Relaxed structures from a DFT study of As on O's site in ZrO2 (Pca21)

They can include metastable forms and reference structures, such as a clean host or a free molecule. Learned potentials proposed many of the starting structures, and made any amorphous part.

A periodic cell (AsO63Zr32, charge +1), relaxed in HSE06:
96
Lattice="10.5722 0 0 5.2861 -10.1442 0 5.2861 0 -10.1948" pbc="T T T"
Zr 13.365 -6.283 -10.188
Zr 18.619 -6.248 -10.192
O 9.261 -4.746 -8.953
O 6.785 -0.266 -9.008
O 14.761 -10.044 -8.92
O 11.934 -5.263 -8.9
O 17.205 -5.233 -8.947
O 14.583 -4.893 -8.914
O 12.15 -0.106 -8.946
O 9.594 -9.537 -8.777
O 16.521 -7.948 -8.358
O 13.834 -7.34 -8.385
O 5.96 -2.869 -8.368
O 11.326 -2.861 -8.441
O 13.961 -2.082 -8.41
O 8.478 -7.057 -8.283
O 8.645 -2.168 -8.311
As 10.813 -8.323 -7.971
Zr 7.671 -3.835 -7.662
Zr 13.064 -3.847 -7.656
Zr 13.234 -9.16 -7.649
Zr 18.292 -8.863 -7.599
Zr 15.652 -6.249 -7.638
Zr 10.255 -5.905 -7.572
Zr 5.187 -1.169 -7.606
Zr 10.479 -1.236 -7.605
O 9.139 -9.977 -6.365
O 6.457 -5.255 -6.386
O 11.765 -5.167 -6.363
O 14.387 -4.906 -6.377
O 11.793 -0.13 -6.398
O 14.503 -10.011 -6.319
O 9.083 -4.777 -6.332
O 6.636 -0.341 -6.332
O 12.566 -7.98 -5.851
O 12.493 -2.819 -5.891
O 4.586 -2.214 -5.865
O 7.214 -7.946 -5.764
O 15.157 -7.273 -5.827
O 7.216 -2.924 -5.788
O 9.894 -2.195 -5.789
O 9.861 -7.099 -5.615
Zr 10.783 -8.913 -5.184
Zr 16.018 -8.967 -5.065
Zr 13.37 -6.28 -5.101
Zr 8.082 -6.245 -5.062
Zr 5.438 -3.897 -5.091
Zr 8.103 -1.236 -5.064
Zr 13.398 -1.171 -5.118
Zr 10.752 -3.864 -5.032
O 9.384 -9.944 -3.853
O 12.015 -0.187 -3.877
O 14.645 -9.988 -3.794
O 6.688 -5.273 -3.813
O 12.019 -5.245 -3.824
O 9.349 -4.871 -3.794
O 14.642 -4.908 -3.825
O 6.719 -0.165 -3.83
O 11.302 -7.942 -3.3
O 13.939 -7.293 -3.307
O 6.013 -2.881 -3.287
O 11.321 -2.883 -3.268
O 3.373 -2.201 -3.308
O 5.981 -8.012 -3.202
O 8.608 -7.237 -3.216
O 8.649 -2.228 -3.249
Zr 7.83 -8.994 -2.61
Zr 13.039 -8.963 -2.565
Zr 5.105 -6.275 -2.558
Zr 10.401 -6.278 -2.56
Zr 7.761 -3.933 -2.567
Zr 5.136 -1.174 -2.592
Zr 10.407 -1.225 -2.577
Zr 13.08 -3.898 -2.546
O 1.288 -0.261 -1.385
O 9.172 -9.97 -1.283
O 14.428 -10.003 -1.251
O 6.501 -5.276 -1.274
O 11.78 -5.259 -1.293
O 3.861 -4.923 -1.282
O 9.135 -4.902 -1.256
O 6.505 -0.199 -1.287
O 7.236 -7.976 -0.763
O 4.541 -7.285 -0.756
O 7.218 -2.903 -0.753
O 4.594 -2.231 -0.776
O 12.499 -7.944 -0.74
O 9.864 -7.269 -0.711
O 1.945 -2.92 -0.707
O 9.873 -2.189 -0.725
Zr 5.515 -8.995 -0.302
Zr 8.054 -1.263 -0.054
Zr 10.768 -8.962 -0.01
Zr 5.446 -3.91 -0.05
Zr 10.718 -3.916 -0.021
Zr 2.857 -1.238 -0.029

A periodic cell (AsO63Zr32, net moment 1 μB), relaxed in HSE06:
96
Lattice="10.5722 0 0 5.2861 -10.1442 0 5.2861 0 -10.1948" pbc="T T T"
Zr 13.352 -6.299 -10.178
Zr 18.641 -6.259 -10.19
O 19.914 -9.964 -9.01
O 9.244 -4.731 -8.961
O 6.762 -0.246 -9.002
O 14.714 -10.023 -8.938
O 11.966 -5.232 -8.902
O 17.225 -5.246 -8.93
O 14.61 -4.921 -8.909
O 12.024 -0.182 -8.938
O 16.543 -7.966 -8.373
O 13.868 -7.336 -8.365
O 5.955 -2.86 -8.381
O 11.273 -2.915 -8.368
O 13.93 -2.183 -8.393
O 8.538 -7.128 -8.309
O 8.631 -2.147 -8.307
As 10.952 -8.103 -8.016
Zr 18.327 -8.926 -7.667
Zr 7.659 -3.821 -7.662
Zr 5.15 -1.116 -7.676
Zr 13.243 -9.152 -7.632
Zr 15.677 -6.262 -7.638
Zr 10.288 -5.806 -7.557
Zr 13.083 -3.861 -7.637
Zr 10.474 -1.225 -7.634
O 9.164 -9.955 -6.41
O 6.461 -5.243 -6.377
O 14.409 -4.908 -6.367
O 6.629 -0.316 -6.373
O 11.831 -0.154 -6.406
O 14.536 -10.012 -6.343
O 11.781 -5.167 -6.322
O 9.059 -4.755 -6.302
O 4.586 -2.194 -5.865
O 7.245 -7.951 -5.816
O 15.18 -7.27 -5.823
O 7.206 -2.902 -5.791
O 12.512 -2.832 -5.838
O 9.902 -2.182 -5.778
O 12.642 -8.036 -5.703
O 9.874 -7.088 -5.6
Zr 10.796 -8.89 -5.207
Zr 16.056 -8.966 -5.096
Zr 8.08 -6.254 -5.061
Zr 13.39 -6.273 -5.075
Zr 5.44 -3.876 -5.091
Zr 8.103 -1.217 -5.086
Zr 13.419 -1.165 -5.127
Zr 10.756 -3.84 -5.006
O 9.382 -9.932 -3.871
O 12.015 -0.185 -3.873
O 14.645 -9.969 -3.842
O 6.706 -5.25 -3.806
O 12.028 -5.245 -3.8
O 9.36 -4.868 -3.774
O 14.656 -4.901 -3.817
O 6.71 -0.176 -3.844
O 5.997 -7.984 -3.259
O 11.282 -7.948 -3.274
O 13.94 -7.264 -3.27
O 6.006 -2.874 -3.269
O 3.373 -2.193 -3.295
O 8.646 -2.221 -3.274
O 8.598 -7.235 -3.204
O 11.32 -2.883 -3.243
Zr 7.804 -8.984 -2.592
Zr 13.031 -8.955 -2.598
Zr 10.396 -6.273 -2.551
Zr 5.133 -1.159 -2.596
Zr 10.397 -1.203 -2.598
Zr 5.119 -6.275 -2.547
Zr 7.765 -3.91 -2.539
Zr 13.084 -3.895 -2.532
O 1.266 -0.263 -1.369
O 9.162 -9.969 -1.295
O 14.422 -10.004 -1.348
O 6.498 -5.276 -1.264
O 11.776 -5.262 -1.275
O 3.868 -4.919 -1.277
O 6.51 -0.188 -1.296
O 9.125 -4.912 -1.242
O 4.537 -7.301 -0.767
O 4.591 -2.209 -0.756
O 9.87 -2.2 -0.751
O 7.198 -7.988 -0.749
O 12.503 -7.959 -0.726
O 9.848 -7.277 -0.709
O 1.95 -2.924 -0.695
O 7.222 -2.894 -0.723
Zr 5.44 -9.042 -0.231
Zr 10.754 -8.969 -0.025
Zr 5.465 -3.882 -0.044
Zr 10.708 -3.912 -0.012
Zr 2.834 -1.223 -0.03
Zr 8.097 -1.191 -0.023

A periodic cell (AsO63Zr32, charge -1), relaxed in HSE06:
96
Lattice="10.5722 0 0 5.2861 -10.1442 0 5.2861 0 -10.1948" pbc="T T T"
Zr 13.355 -6.296 -10.181
Zr 18.628 -6.246 -10.187
O 19.863 -10.067 -9.069
O 9.268 -4.744 -8.959
O 6.782 -0.24 -8.999
O 14.711 -10.011 -8.944
O 11.969 -5.237 -8.909
O 17.213 -5.209 -8.944
O 14.616 -4.912 -8.916
O 12.025 -0.173 -8.936
O 16.556 -7.971 -8.37
O 13.927 -7.304 -8.377
O 11.283 -2.898 -8.381
O 5.974 -2.836 -8.38
O 13.933 -2.217 -8.4
O 8.441 -7.047 -8.321
O 8.645 -2.154 -8.324
As 10.902 -8.219 -7.93
Zr 18.4 -8.904 -7.676
Zr 15.7 -6.259 -7.652
Zr 7.683 -3.823 -7.666
Zr 5.154 -1.079 -7.679
Zr 13.246 -9.07 -7.634
Zr 10.31 -5.895 -7.573
Zr 13.085 -3.868 -7.649
Zr 10.477 -1.204 -7.646
O 9.129 -10.012 -6.387
O 14.54 -10.005 -6.351
O 6.478 -5.246 -6.382
O 14.421 -4.91 -6.374
O 6.641 -0.336 -6.357
O 11.835 -0.156 -6.408
O 11.789 -5.193 -6.33
O 9.089 -4.78 -6.322
O 4.59 -2.204 -5.853
O 7.271 -7.957 -5.817
O 15.189 -7.27 -5.831
O 7.226 -2.916 -5.789
O 12.511 -2.853 -5.84
O 9.905 -2.187 -5.792
O 12.663 -8.052 -5.635
O 9.888 -7.079 -5.545
Zr 10.793 -8.904 -5.207
Zr 16.063 -8.969 -5.116
Zr 13.397 -6.271 -5.075
Zr 8.086 -6.249 -5.065
Zr 5.448 -3.875 -5.101
Zr 8.11 -1.208 -5.101
Zr 13.403 -1.186 -5.12
Zr 10.751 -3.856 -5.034
O 14.647 -9.963 -3.851
O 9.371 -9.932 -3.865
O 12.009 -0.182 -3.868
O 6.707 -5.25 -3.807
O 12.023 -5.248 -3.804
O 9.355 -4.858 -3.777
O 14.656 -4.9 -3.823
O 6.706 -0.184 -3.838
O 5.993 -7.975 -3.272
O 5.999 -2.874 -3.271
O 11.313 -2.877 -3.265
O 3.368 -2.194 -3.284
O 8.639 -2.21 -3.275
O 11.272 -7.957 -3.246
O 8.584 -7.226 -3.187
O 13.936 -7.249 -3.247
Zr 7.787 -8.977 -2.581
Zr 13.028 -8.952 -2.605
Zr 10.388 -6.274 -2.555
Zr 5.128 -1.156 -2.597
Zr 10.394 -1.192 -2.595
Zr 5.121 -6.274 -2.544
Zr 7.762 -3.903 -2.543
Zr 13.07 -3.892 -2.534
O 14.416 -9.991 -1.357
O 1.247 -0.247 -1.355
O 9.156 -9.965 -1.296
O 6.49 -5.281 -1.266
O 11.761 -5.248 -1.281
O 3.862 -4.906 -1.283
O 6.504 -0.188 -1.294
O 9.117 -4.914 -1.248
O 4.596 -2.202 -0.755
O 9.858 -2.202 -0.774
O 7.194 -7.984 -0.738
O 12.509 -7.957 -0.725
O 4.545 -7.286 -0.738
O 9.853 -7.273 -0.707
O 1.945 -2.911 -0.708
O 7.217 -2.917 -0.732
Zr 5.418 -9.033 -0.169
Zr 10.763 -8.961 -0.013
Zr 5.458 -3.88 -0.04
Zr 10.699 -3.891 -0.007
Zr 2.831 -1.212 -0.028
Zr 8.076 -1.195 -0.035

A periodic cell (AsO63Zr32, charge +5), relaxed in DD-RSH-CAM:
96
Lattice="10.5722 0 0 5.2861 -10.1442 0 5.2861 0 -10.1948" pbc="T T T"
Zr 18.644 -6.291 -10.177
Zr 10.743 -3.914 -10.192
Zr 13.371 -1.284 -10.179
O 14.657 -9.982 -8.855
O 11.987 -5.274 -8.903
O 17.331 -5.265 -8.887
O 9.351 -4.919 -8.921
O 14.677 -4.859 -8.926
O 12.104 -0.154 -8.914
O 9.971 -10.025 -8.816
O 6.097 -2.864 -8.565
O 11.546 -8.011 -8.543
O 16.596 -7.89 -8.452
O 14.047 -7.207 -8.51
O 11.326 -2.857 -8.454
O 8.702 -2.244 -8.506
O 8.823 -7.446 -8.373
O 14 -2.273 -8.428
Zr 15.713 -6.185 -7.687
Zr 7.766 -3.849 -7.675
Zr 10.364 -6.095 -7.612
Zr 13.017 -3.919 -7.632
Zr 10.401 -1.263 -7.586
As 10.587 -9.039 -7.475
Zr 18.114 -8.913 -7.523
Zr 5.105 -1.654 -7.389
Zr 13.53 -8.707 -7.336
O 6.591 -0.099 -7.225
O 3.637 -0.135 -6.515
O 11.751 -5.209 -6.361
O 14.4 -5.007 -6.361
O 9.091 -4.856 -6.403
O 6.488 -5.197 -6.334
O 11.627 -0.113 -6.298
O 14.39 -10.102 -6.185
O 14.937 -7.542 -6.125
O 6.937 -2.622 -6.093
O 12.372 -2.822 -5.939
O 9.725 -2.334 -5.912
O 12.355 -7.914 -5.826
O 17.673 -7.877 -5.82
O 9.824 -7.066 -5.793
O 4.384 -2.413 -5.728
Zr 8.078 -6.217 -5.098
Zr 10.725 -3.889 -5.062
Zr 13.265 -1.248 -5.053
Zr 13.348 -6.266 -5.05
Zr 5.453 -3.97 -5.017
Zr 8.107 -1.312 -4.961
Zr 15.956 -8.968 -4.939
Zr 10.547 -8.581 -4.681
O 6.704 -0.061 -3.988
O 9.355 -10.026 -3.864
O 6.74 -5.254 -3.776
O 12.028 -5.24 -3.807
O 14.669 -4.952 -3.807
O 9.338 -4.925 -3.8
O 14.688 -10.064 -3.677
O 12.021 -0.165 -3.731
O 8.9 -7.482 -3.493
O 14.083 -7.408 -3.463
O 6.142 -2.804 -3.414
O 11.349 -2.847 -3.356
O 6.097 -7.92 -3.267
O 8.733 -2.281 -3.313
O 3.407 -2.233 -3.277
O 11.459 -7.825 -3.137
Zr 5.168 -1.192 -2.629
Zr 7.834 -8.98 -2.54
Zr 13.134 -9.001 -2.514
Zr 5.145 -6.253 -2.536
Zr 10.42 -6.179 -2.472
Zr 7.782 -3.904 -2.512
Zr 13.092 -3.885 -2.534
Zr 10.485 -1.26 -2.458
O 9.218 -9.992 -1.29
O 6.487 -5.218 -1.261
O 3.838 -4.938 -1.259
O 9.141 -4.927 -1.27
O 6.537 -0.197 -1.342
O 11.795 -5.252 -1.245
O 14.46 -9.989 -1.15
O 1.297 -0.201 -1.113
O 7.205 -7.872 -0.861
O 4.511 -7.284 -0.848
O 9.838 -7.314 -0.808
O 7.191 -2.858 -0.774
O 1.914 -2.847 -0.826
O 4.59 -2.255 -0.847
O 9.818 -2.274 -0.791
O 12.531 -7.965 -0.73
Zr 5.475 -8.859 -0.225
Zr 2.994 -1.308 -0.087
Zr 10.779 -8.968 -0.032
Zr 8.12 -6.255 -0.006
Zr 10.749 -3.895 -0.029

A periodic cell (AsO63Zr32, charge +4, net moment 1 μB), relaxed in DD-RSH-CAM:
96
Lattice="10.5722 0 0 5.2861 -10.1442 0 5.2861 0 -10.1948" pbc="T T T"
Zr 8.094 -1.176 -10.165
O 12.041 -10.062 -8.956
O 9.274 -4.798 -8.967
O 14.71 -9.992 -8.885
O 17.289 -5.259 -8.912
O 12 -5.243 -8.909
O 14.648 -4.888 -8.917
O 11.996 -0.228 -8.924
O 20.046 -9.734 -8.834
O 16.567 -7.91 -8.431
O 13.852 -7.308 -8.434
O 11.262 -2.952 -8.369
O 6.003 -2.811 -8.439
O 8.608 -2.152 -8.351
O 13.941 -2.115 -8.417
O 8.764 -7.363 -8.234
As 10.198 -8.305 -7.699
Zr 7.679 -3.836 -7.655
Zr 18.051 -9.033 -7.568
Zr 15.66 -6.232 -7.627
Zr 10.433 -5.718 -7.602
Zr 13.112 -3.812 -7.614
Zr 10.399 -1.259 -7.625
Zr 5.136 -1.234 -7.565
Zr 13.232 -9.018 -7.547
O 6.45 -5.224 -6.375
O 14.394 -4.922 -6.36
O 9.104 -4.832 -6.361
O 11.689 -0.129 -6.354
O 9.075 -9.971 -6.346
O 14.43 -10.025 -6.317
O 11.796 -5.099 -6.309
O 6.528 -0.223 -6.337
O 9.96 -7.312 -6.11
O 12.497 -7.931 -5.891
O 15.101 -7.329 -5.901
O 7.176 -2.866 -5.858
O 12.494 -2.774 -5.88
O 4.555 -2.238 -5.894
O 7.157 -7.894 -5.838
O 9.85 -2.22 -5.825
Zr 13.396 -6.28 -5.06
Zr 8.057 -6.243 -5.094
Zr 5.442 -3.893 -5.068
Zr 8.103 -1.248 -5.067
Zr 10.832 -9.023 -4.987
Zr 15.99 -8.934 -5.003
Zr 10.769 -3.801 -4.986
Zr 13.392 -1.193 -5.042
O 9.446 -10.018 -3.786
O 14.683 -10.011 -3.777
O 6.768 -5.266 -3.832
O 12.063 -5.225 -3.792
O 9.403 -4.938 -3.832
O 14.705 -4.947 -3.811
O 6.775 -0.158 -3.803
O 12.074 -0.13 -3.836
O 8.747 -7.348 -3.459
O 11.375 -7.907 -3.34
O 14.007 -7.329 -3.325
O 6.054 -2.873 -3.305
O 11.368 -2.842 -3.282
O 8.703 -2.27 -3.315
O 3.428 -2.249 -3.323
O 6.046 -7.95 -3.238
Zr 7.854 -8.956 -2.579
Zr 10.441 -6.258 -2.555
Zr 7.795 -3.914 -2.558
Zr 10.416 -1.231 -2.555
Zr 13.082 -8.947 -2.524
Zr 5.148 -6.271 -2.519
Zr 13.103 -3.881 -2.525
Zr 5.154 -1.229 -2.513
O 14.455 -9.99 -1.25
O 11.803 -5.258 -1.263
O 6.513 -5.229 -1.275
O 3.859 -4.933 -1.28
O 9.161 -4.911 -1.284
O 1.255 -0.23 -1.34
O 6.507 -0.161 -1.272
O 9.14 -9.984 -1.247
O 7.177 -7.921 -0.781
O 12.489 -7.922 -0.752
O 9.813 -7.315 -0.823
O 7.189 -2.841 -0.771
O 9.837 -2.214 -0.759
O 4.549 -7.29 -0.71
O 1.934 -2.87 -0.728
O 4.547 -2.214 -0.741
Zr 5.497 -9.032 -0.255
Zr 13.335 -6.232 -0.052
Zr 5.456 -3.869 -0.055
Zr 10.713 -8.972 -0.025
Zr 8.112 -6.26 -0.011
Zr 10.744 -3.887 -0.021
Zr 8.068 -1.231 -0.033

A periodic cell (AsO63Zr32, charge +3), relaxed in DD-RSH-CAM:
96
Lattice="10.5722 0 0 5.2861 -10.1442 0 5.2861 0 -10.1948" pbc="T T T"
Zr 8.08 -1.177 -10.157
O 19.958 -9.941 -8.965
O 9.246 -4.753 -9.001
O 12.023 -10.05 -8.937
O 14.716 -9.99 -8.89
O 17.291 -5.253 -8.907
O 12.029 -5.213 -8.93
O 14.67 -4.913 -8.916
O 11.996 -0.238 -8.915
O 16.625 -7.919 -8.435
O 13.884 -7.328 -8.443
O 5.994 -2.78 -8.443
O 13.929 -2.177 -8.429
O 11.231 -2.98 -8.339
O 8.595 -2.122 -8.331
O 8.821 -7.382 -8.229
Zr 7.658 -3.807 -7.654
Zr 18.185 -9.058 -7.594
Zr 13.248 -9.032 -7.559
Zr 15.685 -6.258 -7.637
Zr 10.423 -5.614 -7.623
Zr 13.131 -3.829 -7.612
Zr 5.1 -1.156 -7.6
Zr 10.422 -1.248 -7.623
As 10.387 -8.089 -7.54
O 6.442 -5.231 -6.374
O 14.395 -4.948 -6.364
O 9.073 -4.786 -6.351
O 11.717 -0.128 -6.366
O 9.049 -10.067 -6.311
O 14.453 -10.025 -6.335
O 11.808 -5.096 -6.302
O 6.558 -0.288 -6.324
O 9.987 -7.205 -6.002
O 12.481 -7.955 -5.918
O 7.211 -7.902 -5.859
O 15.102 -7.346 -5.909
O 12.486 -2.788 -5.878
O 4.549 -2.268 -5.908
O 7.186 -2.889 -5.828
O 9.865 -2.204 -5.813
Zr 13.387 -6.281 -5.072
Zr 8.054 -6.228 -5.094
Zr 5.436 -3.882 -5.073
Zr 8.106 -1.247 -5.081
Zr 10.807 -9.075 -5.019
Zr 16.021 -8.945 -5.039
Zr 10.763 -3.803 -4.986
Zr 13.38 -1.227 -5.027
O 9.432 -10.015 -3.772
O 14.678 -10.003 -3.817
O 6.766 -5.258 -3.826
O 12.059 -5.232 -3.791
O 14.697 -4.953 -3.821
O 9.406 -4.937 -3.826
O 6.759 -0.169 -3.806
O 12.062 -0.14 -3.821
O 11.354 -7.915 -3.366
O 8.715 -7.329 -3.417
O 6.039 -7.943 -3.267
O 13.989 -7.323 -3.336
O 6.038 -2.874 -3.285
O 11.37 -2.837 -3.288
O 3.43 -2.26 -3.301
O 8.7 -2.267 -3.318
Zr 7.828 -8.946 -2.554
Zr 13.06 -8.94 -2.551
Zr 10.433 -6.274 -2.559
Zr 10.409 -1.213 -2.576
Zr 5.145 -6.278 -2.529
Zr 7.788 -3.903 -2.546
Zr 13.094 -3.893 -2.52
Zr 5.147 -1.22 -2.502
O 14.443 -9.985 -1.312
O 11.791 -5.253 -1.259
O 6.5 -5.234 -1.283
O 3.854 -4.942 -1.292
O 9.147 -4.919 -1.279
O 1.22 -0.222 -1.317
O 6.499 -0.147 -1.266
O 9.117 -9.988 -1.238
O 7.151 -7.926 -0.76
O 12.49 -7.91 -0.769
O 9.816 -7.325 -0.82
O 7.189 -2.837 -0.764
O 9.839 -2.218 -0.784
O 4.539 -7.299 -0.717
O 1.937 -2.87 -0.725
O 4.542 -2.201 -0.724
Zr 5.424 -9.057 -0.215
Zr 5.475 -3.849 -0.066
Zr 10.728 -8.965 -0.008
Zr 8.106 -6.273 -0.013
Zr 13.342 -6.226 -0.043
Zr 10.731 -3.878 -0.013
Zr 8.105 -1.191 -0.015

A periodic cell (AsO63Zr32, charge +2, net moment 1 μB), relaxed in DD-RSH-CAM:
96
Lattice="10.5722 0 0 5.2861 -10.1442 0 5.2861 0 -10.1948" pbc="T T T"
Zr 13.376 -6.28 -10.185
Zr 8.108 -1.194 -10.187
O 19.962 -9.935 -8.96
O 6.767 -0.025 -8.955
O 14.72 -9.999 -8.891
O 17.303 -5.264 -8.906
O 12.007 -5.249 -8.862
O 14.661 -4.922 -8.901
O 9.297 -4.846 -8.933
O 12.016 -0.213 -8.913
O 16.625 -7.912 -8.406
O 13.862 -7.341 -8.416
O 11.275 -2.924 -8.369
O 5.999 -2.826 -8.422
O 8.631 -2.171 -8.359
O 13.945 -2.183 -8.426
O 8.852 -7.39 -8.244
As 10.464 -8.287 -8.114
Zr 7.693 -3.836 -7.652
Zr 13.224 -9.066 -7.566
Zr 18.188 -9.038 -7.564
Zr 15.682 -6.252 -7.619
Zr 13.104 -3.838 -7.615
Zr 10.424 -1.251 -7.621
Zr 5.133 -1.188 -7.605
Zr 10.397 -5.794 -7.487
O 6.457 -5.233 -6.371
O 14.4 -4.928 -6.357
O 11.725 -0.133 -6.372
O 9.079 -10.025 -6.349
O 14.448 -10.018 -6.339
O 11.804 -5.108 -6.276
O 9.087 -4.775 -6.327
O 6.554 -0.244 -6.349
O 12.516 -7.933 -5.888
O 15.122 -7.317 -5.883
O 12.491 -2.787 -5.869
O 4.565 -2.245 -5.894
O 7.197 -7.924 -5.821
O 7.188 -2.871 -5.849
O 9.866 -2.189 -5.801
O 9.884 -7.102 -5.706
Zr 10.755 -8.901 -5.166
Zr 8.103 -6.259 -5.061
Zr 13.385 -6.262 -5.059
Zr 5.457 -3.883 -5.071
Zr 8.073 -1.224 -5.066
Zr 13.398 -1.199 -5.054
Zr 16.011 -8.943 -5.037
Zr 10.749 -3.803 -4.982
O 12.042 -0.149 -3.855
O 9.416 -9.956 -3.824
O 14.66 -9.998 -3.826
O 6.744 -5.24 -3.798
O 12.058 -5.212 -3.777
O 9.392 -4.891 -3.779
O 14.688 -4.918 -3.81
O 6.739 -0.145 -3.822
O 11.325 -7.904 -3.343
O 8.651 -7.27 -3.279
O 13.973 -7.304 -3.341
O 6.044 -2.842 -3.307
O 11.359 -2.842 -3.272
O 8.681 -2.255 -3.308
O 3.415 -2.217 -3.305
O 6.01 -7.969 -3.245
Zr 7.839 -8.976 -2.584
Zr 13.033 -8.939 -2.575
Zr 5.154 -1.171 -2.553
Zr 10.396 -1.216 -2.585
Zr 5.139 -6.261 -2.543
Zr 10.417 -6.272 -2.546
Zr 7.777 -3.907 -2.53
Zr 13.096 -3.871 -2.517
O 1.277 -0.277 -1.36
O 9.149 -9.976 -1.258
O 14.419 -10.014 -1.332
O 11.786 -5.253 -1.255
O 3.847 -4.921 -1.272
O 6.499 -0.154 -1.271
O 6.482 -5.239 -1.245
O 9.129 -4.915 -1.247
O 7.178 -7.937 -0.79
O 12.488 -7.917 -0.758
O 4.503 -7.295 -0.809
O 9.837 -7.299 -0.753
O 4.564 -2.217 -0.752
O 9.847 -2.223 -0.774
O 1.942 -2.894 -0.707
O 7.195 -2.857 -0.744
Zr 5.453 -9.02 -0.347
Zr 13.344 -6.225 -0.051
Zr 10.741 -8.96 -0.003
Zr 5.454 -3.869 -0.011
Zr 10.727 -3.89 -0.006
Zr 8.088 -1.211 -0.023

A periodic cell (AsO63Zr32, charge +1), relaxed in DD-RSH-CAM:
96
Lattice="10.5722 0 0 5.2861 -10.1442 0 5.2861 0 -10.1948" pbc="T T T"
Zr 16.054 -8.958 -10.188
Zr 13.361 -6.286 -10.175
Zr 18.609 -6.248 -10.183
O 6.817 -0.261 -8.99
O 12.182 -0.08 -8.951
O 14.78 -10.053 -8.898
O 11.952 -5.249 -8.889
O 17.224 -5.215 -8.942
O 14.6 -4.904 -8.903
O 9.279 -4.763 -8.941
O 9.63 -9.539 -8.76
O 11.347 -2.833 -8.47
O 16.53 -7.928 -8.376
O 13.845 -7.356 -8.407
O 5.978 -2.854 -8.39
O 13.977 -2.095 -8.433
O 8.484 -7.08 -8.312
O 8.663 -2.194 -8.341
As 10.828 -8.327 -7.987
Zr 7.677 -3.834 -7.652
Zr 13.245 -9.151 -7.636
Zr 18.294 -8.86 -7.594
Zr 15.653 -6.251 -7.622
Zr 10.251 -5.909 -7.551
Zr 13.064 -3.843 -7.643
Zr 5.192 -1.186 -7.588
Zr 10.478 -1.249 -7.583
O 9.131 -9.988 -6.36
O 6.427 -5.236 -6.378
O 11.738 -5.14 -6.353
O 14.359 -4.924 -6.367
O 11.775 -0.113 -6.401
O 14.484 -10.029 -6.303
O 9.052 -4.807 -6.323
O 6.615 -0.331 -6.313
O 12.554 -7.964 -5.85
O 15.14 -7.296 -5.853
O 12.477 -2.788 -5.918
O 4.571 -2.234 -5.89
O 7.2 -7.926 -5.791
O 7.2 -2.902 -5.818
O 9.874 -2.219 -5.814
O 9.847 -7.114 -5.63
Zr 10.787 -8.906 -5.167
Zr 16.018 -8.964 -5.056
Zr 13.372 -6.286 -5.081
Zr 5.44 -3.889 -5.078
Zr 8.092 -1.236 -5.053
Zr 13.398 -1.174 -5.108
Zr 8.082 -6.259 -5.044
Zr 10.745 -3.86 -5.017
O 12.044 -0.163 -3.88
O 9.404 -9.958 -3.839
O 14.67 -10.006 -3.779
O 6.714 -5.251 -3.804
O 12.043 -5.225 -3.816
O 9.374 -4.888 -3.778
O 14.67 -4.923 -3.815
O 6.743 -0.149 -3.81
O 11.32 -7.921 -3.317
O 13.955 -7.311 -3.326
O 6.034 -2.854 -3.317
O 11.34 -2.857 -3.295
O 8.668 -2.254 -3.276
O 3.392 -2.223 -3.335
O 6.001 -7.982 -3.241
O 8.624 -7.257 -3.232
Zr 7.83 -8.993 -2.597
Zr 7.768 -3.93 -2.554
Zr 5.14 -1.178 -2.579
Zr 10.405 -1.234 -2.559
Zr 13.044 -8.955 -2.547
Zr 5.112 -6.279 -2.549
Zr 10.405 -6.287 -2.54
Zr 13.085 -3.89 -2.536
O 1.262 -0.241 -1.384
O 9.15 -9.988 -1.269
O 6.477 -5.261 -1.265
O 11.756 -5.241 -1.284
O 3.838 -4.936 -1.273
O 6.485 -0.185 -1.277
O 14.41 -10.015 -1.229
O 9.113 -4.919 -1.244
O 7.213 -7.951 -0.785
O 12.477 -7.921 -0.762
O 4.522 -7.308 -0.79
O 7.195 -2.888 -0.778
O 4.579 -2.254 -0.8
O 9.848 -2.22 -0.756
O 9.847 -7.29 -0.728
O 1.927 -2.898 -0.733
Zr 5.504 -8.988 -0.308
Zr 5.439 -3.907 -0.037
Zr 10.713 -3.913 -0.008
Zr 8.041 -1.274 -0.046
Zr 2.855 -1.248 -0.014
